Relaxed structures: Bi2O2Te

Shear strain was applied to Bi2O2Te between [100] and [001]. The strain is the decrease of the right angle between them, in hundredths of a radian. Only the atoms relaxed in the strained cells.

Bi2O2Te (I4/mmm), relaxed in r2SCAN-L (VASP):
{"group": "I4/mmm", "cell": {"a": 4.0, "c": 12.799}, "sites": [["Bi", "4e", 0, 0, 0.3463], ["O", "4d", 0, 0.5, 0.25], ["Te", "2a", 0, 0, 0]]}

Bi2O2Te (I4/mmm), +1.5% shear strain between [100] and [001], relaxed in HSE06 (VASP):
{"group": "C2/m", "cell": {"a": 13.265, "b": 3.97, "c": 3.971, "beta": 106.56}, "sites": [["Bi", "4i", 0.1538, 0.5, 0.6602], ["O", "4i", 0.25, 0.5, 0.2486], ["Te", "2a", 0, 0, 0]]}

Bi2O2Te (I4/mmm), +1.5% shear strain between [100] and [001], relaxed in PBEsol (Quantum ESPRESSO):
{"group": "C2/m", "cell": {"a": 13.183, "b": 3.972, "c": 3.972, "beta": 106.67}, "sites": [["Bi", "4i", 0.1522, 0.5, 0.6572], ["O", "4i", 0.25, 0.5, 0.2489], ["Te", "2a", 0, 0, 0]]}

Bi2O2Te (I4/mmm), +1.5% shear strain between [100] and [001], relaxed in r2SCAN (VASP):
{"group": "C2/m", "cell": {"a": 13.342, "b": 3.992, "c": 3.993, "beta": 106.55}, "sites": [["Bi", "4i", 0.1539, 0.5, 0.6602], ["O", "4i", 0.25, 0.5, 0.2487], ["Te", "2a", 0, 0, 0]]}

Bi2O2Te (I4/mmm), +1.5% shear strain between [100] and [001], relaxed in r2SCAN-L (VASP):
{"group": "C2/m", "cell": {"a": 13.353, "b": 4.0, "c": 4.0, "beta": 106.57}, "sites": [["Bi", "4i", 0.1537, 0.5, 0.6599], ["O", "4i", 0.25, 0.5, 0.2487], ["Te", "2a", 0, 0, 0]]}

Bi2O2Te (I4/mmm), +3% shear strain between [100] and [001], relaxed in HSE06 (VASP):
{"group": "C2/m", "cell": {"a": 13.209, "b": 3.97, "c": 3.971, "beta": 105.77}, "sites": [["Bi", "4i", 0.1539, 0.5, 0.6666], ["O", "4i", 0.2499, 0.5, 0.2473], ["Te", "2a", 0, 0, 0]]}

Bi2O2Te (I4/mmm), +3% shear strain between [100] and [001], relaxed in PBEsol (Quantum ESPRESSO):
{"group": "C2/m", "cell": {"a": 13.127, "b": 3.972, "c": 3.972, "beta": 105.89}, "sites": [["Bi", "4i", 0.1522, 0.5, 0.6622], ["O", "4i", 0.2499, 0.5, 0.2479], ["Te", "2a", 0, 0, 0]]}

Bi2O2Te (I4/mmm), +3% shear strain between [100] and [001], relaxed in r2SCAN (VASP):
{"group": "C2/m", "cell": {"a": 13.286, "b": 3.992, "c": 3.993, "beta": 105.76}, "sites": [["Bi", "4i", 0.1539, 0.5, 0.6664], ["O", "4i", 0.2499, 0.5, 0.2474], ["Te", "2a", 0, 0, 0]]}

Bi2O2Te (I4/mmm), +3% shear strain between [100] and [001], relaxed in r2SCAN-L (VASP):
{"group": "C2/m", "cell": {"a": 13.296, "b": 4.0, "c": 4.0, "beta": 105.78}, "sites": [["Bi", "4i", 0.1537, 0.5, 0.6661], ["O", "4i", 0.2499, 0.5, 0.2474], ["Te", "2a", 0, 0, 0]]}

Bi2O2Te (I4/mmm), +4.5% shear strain between [100] and [001], relaxed in HSE06 (VASP):
{"group": "C2/m", "cell": {"a": 13.153, "b": 3.97, "c": 3.971, "beta": 104.98}, "sites": [["Bi", "4i", 0.1539, 0.5, 0.6726], ["O", "4i", 0.2498, 0.5, 0.2459], ["Te", "2a", 0, 0, 0]]}

Bi2O2Te (I4/mmm), +4.5% shear strain between [100] and [001], relaxed in PBEsol (Quantum ESPRESSO):
{"group": "C2/m", "cell": {"a": 13.072, "b": 3.972, "c": 3.973, "beta": 105.1}, "sites": [["Bi", "4i", 0.1523, 0.5, 0.667], ["O", "4i", 0.2498, 0.5, 0.2467], ["Te", "2a", 0, 0, 0]]}

Bi2O2Te (I4/mmm), +4.5% shear strain between [100] and [001], relaxed in r2SCAN (VASP):
{"group": "C2/m", "cell": {"a": 13.23, "b": 3.992, "c": 3.993, "beta": 104.97}, "sites": [["Bi", "4i", 0.1539, 0.5, 0.6725], ["O", "4i", 0.2498, 0.5, 0.2461], ["Te", "2a", 0, 0, 0]]}

Bi2O2Te (I4/mmm), +4.5% shear strain between [100] and [001], relaxed in LDA (VASP):
{"group": "C2/m", "cell": {"a": 12.962, "b": 3.945, "c": 3.946, "beta": 105.13}, "sites": [["Bi", "4i", 0.1521, 0.5, 0.666], ["O", "4i", 0.2498, 0.5, 0.2466], ["Te", "2a", 0, 0, 0]]}

Bi2O2Te (I4/mmm), +4.5% shear strain between [100] and [001], relaxed in r2SCAN-L (VASP):
{"group": "C2/m", "cell": {"a": 13.24, "b": 4.0, "c": 4.001, "beta": 104.99}, "sites": [["Bi", "4i", 0.1538, 0.5, 0.6717], ["O", "4i", 0.2498, 0.5, 0.2461], ["Te", "2a", 0, 0, 0]]}
